Li2AgSb (Fm-3m)

This crystal was derived from Li2AgSn (Fm-3m) by replacing Sn by Sb.

VASP relaxed the cell in LDA, with PBE PAW potentials (Li_sv, Ag, Sb), a 520 eV cutoff, Gaussian smearing of 0.1 eV. A copy was also relaxed with the machine-learned potential PET-MAD-S 1.6, r2SCAN (GPAW) and PBEsol (GPAW).

Computing times, on virtual CPUs of a shared server
Method | k-points | One run
LDA (VASP) | 10×10×10 | not given
PBEsol (GPAW) | 10×10×10 | 43 s on 2 CPUs
r2SCAN (GPAW) | 10×10×10 | 2.3 min on 2 CPUs
PET-MAD-S 1.6 | n/a | under 1 s on 1 CPU
One run is the wall time to compute the 4-atom cell from scratch, at fixed geometry with those k-points, plus any analysis of its bands, orbitals and charges, which differs between methods.

A machine-learned potential finds that this structure, once disturbed, distorts and gains at least 18 meV per atom. The density of states is a broadened average over interpolated bands, and can be 20% or more from the value at the Fermi level itself. The Fermi velocity is from interpolated bands, which at times puts it 10 to 20% too low.

The crystal is cubic, Fm-3m (No. 225), with a = 6.369 Å. Its sites are Li 8c (1/4, 1/4, 1/4); Ag 4a (0, 0, 0); Sb 4b (0, 0, 1/2).

Property | LDA | PET-MAD-S 1.6 | r2SCAN | PBEsol
Formation energy (eV/atom) | −0.444 | −0.442 | −0.435 | −0.406
Volume per atom (Å³) | 16.15 | 17.59 | 17.70 | 17.01
Density of states at E_F (states/eV per atom) | 0.29 | n/a | 0.26 | 0.29
Highest phonon at Γ (cm⁻¹) | 333 | 315 | n/a | 328
Mean Fermi velocity (10⁵ m/s) | 6.8 | n/a | 5.9 | 6.5

It has no band gap in LDA, and the states at the Fermi level are mainly Sb p and Ag d.

At 0 K, LDA finds almost no stiffness against one strain.